Relaxed structures: MgZnSSe

In MgZnSSe, one Se atom in 8 was replaced by As, Br or I. All runs used one cell of 32 atoms, in which the atoms and the lattice relaxed.

MgZnSSe (Pmm2), relaxed in PBE (VASP):
{"group": "Pmm2", "cell": {"a": 4.02, "b": 4.056, "c": 5.729}, "sites": [["Mg", "1d", 0.5, 0.5, 0.4851], ["S", "1c", 0.5, 0, 0.2403], ["Se", "1b", 0, 0.5, 0.763], ["Zn", "1a", 0, 0, 0.0117]]}

As substituting for Se in MgZnSSe (Pmm2), 1 in 8, spin-polarized, relaxed in PBE (VASP):
{"group": "Fmm2", "cell": {"a": 15.869, "b": 16.283, "c": 11.59}, "sites": [["As", "4a", 0, 0, 0.2331], ["Mg", "8d", 0.1199, 0, 0.3932], ["Mg", "8d", 0.1283, 0, 0.8813], ["Mg", "16e", 0.1247, 0.2485, 0.3817], ["S", "16e", 0.125, 0.1258, 0.5083], ["S", "16e", 0.1261, 0.1261, 0], ["Se", "4a", 0, 0, 0.7447], ["Se", "8b", 0.25, 0.25, 0.2426], ["Se", "8c", 0, 0.2484, 0.2419], ["Se", "8d", 0.2419, 0, 0.243], ["Zn", "8c", 0, 0.1232, 0.1163], ["Zn", "8c", 0, 0.126, 0.624], ["Zn", "16e", 0.248, 0.1257, 0.1195]]}

Br substituting for Se in MgZnSSe (Pmm2), 1 in 8, relaxed in PBE (VASP):
{"group": "Fmm2", "cell": {"a": 16.253, "b": 16.323, "c": 11.515}, "sites": [["Br", "4a", 0, 0, 0.2504], ["Mg", "8d", 0.1255, 0, 0.881], ["Mg", "8d", 0.13, 0, 0.3912], ["Mg", "16e", 0.1265, 0.2496, 0.3828], ["S", "16e", 0.1244, 0.1257, 0.5064], ["S", "16e", 0.1265, 0.1247, 0.0041], ["Se", "4a", 0, 0, 0.7444], ["Se", "8b", 0.25, 0.25, 0.2435], ["Se", "8c", 0, 0.2488, 0.7471], ["Se", "8d", 0.2484, 0, 0.2443], ["Zn", "8c", 0, 0.1246, 0.6198], ["Zn", "8c", 0, 0.1431, 0.1], ["Zn", "16e", 0.2491, 0.1251, 0.6196]]}

I substituting for Se in MgZnSSe (Pmm2), 1 in 8, relaxed in PBE (VASP):
{"group": "Fmm2", "cell": {"a": 16.314, "b": 16.364, "c": 11.547}, "sites": [["I", "4a", 0, 0, 0.2452], ["Mg", "8d", 0.1248, 0, 0.881], ["Mg", "8d", 0.1382, 0, 0.399], ["Mg", "16e", 0.1261, 0.2494, 0.3819], ["S", "16e", 0.125, 0.1268, 0.5079], ["S", "16e", 0.1269, 0.1254, 0.0027], ["Se", "4a", 0, 0, 0.7439], ["Se", "8b", 0.25, 0.25, 0.244], ["Se", "8c", 0, 0.2479, 0.7464], ["Se", "8d", 0.2499, 0, 0.7437], ["Zn", "8c", 0, 0.1244, 0.6197], ["Zn", "8c", 0, 0.1458, 0.0966], ["Zn", "16e", 0.2498, 0.1256, 0.6199]]}
